Relaxed structures: Fe2NiB

Shear strain was applied to Fe2NiB between [001] and [100]. The strain is the decrease of the right angle between them, in hundredths of a radian. Indices refer to the conventional cell of the ordered crystal (Pnma). Only the atoms relaxed in the strained cells.

Fe2NiB (Pnma), +1.5% shear strain between [001] and [100], spin-polarized, relaxed in PBEsol (VASP):
{"group": "P2_1/m", "cell": {"a": 4.329, "b": 6.506, "c": 5.279, "beta": 90.86}, "sites": [["B", "2e", 0.058, 0.75, 0.1217], ["B", "2e", 0.4404, 0.75, 0.6215], ["Fe", "4f", 0.1455, 0.56, 0.8189], ["Fe", "4f", 0.355, 0.5595, 0.3176], ["Ni", "2e", 0.131, 0.25, 0.5289], ["Ni", "2e", 0.3706, 0.25, 0.0266]]}

Fe2NiB (Pnma), +3% shear strain between [001] and [100], spin-polarized, relaxed in PBEsol (VASP):
{"group": "P2_1/m", "cell": {"a": 4.33, "b": 6.506, "c": 5.279, "beta": 91.72}, "sites": [["B", "2e", 0.0574, 0.75, 0.1217], ["B", "2e", 0.4394, 0.75, 0.6212], ["Fe", "4f", 0.1456, 0.5603, 0.8195], ["Fe", "4f", 0.3554, 0.5591, 0.3169], ["Ni", "2e", 0.1317, 0.25, 0.5302], ["Ni", "2e", 0.3715, 0.25, 0.0255]]}

Fe2NiB (Pnma), +4.5% shear strain between [001] and [100], spin-polarized, relaxed in PBEsol (VASP):
{"group": "P2_1/m", "cell": {"a": 4.33, "b": 6.506, "c": 5.28, "beta": 92.58}, "sites": [["B", "2e", 0.0569, 0.75, 0.1216], ["B", "2e", 0.4381, 0.75, 0.6209], ["Fe", "4f", 0.1456, 0.5605, 0.82], ["Fe", "4f", 0.3559, 0.5588, 0.3161], ["Ni", "2e", 0.1324, 0.25, 0.5314], ["Ni", "2e", 0.3724, 0.25, 0.0244]]}
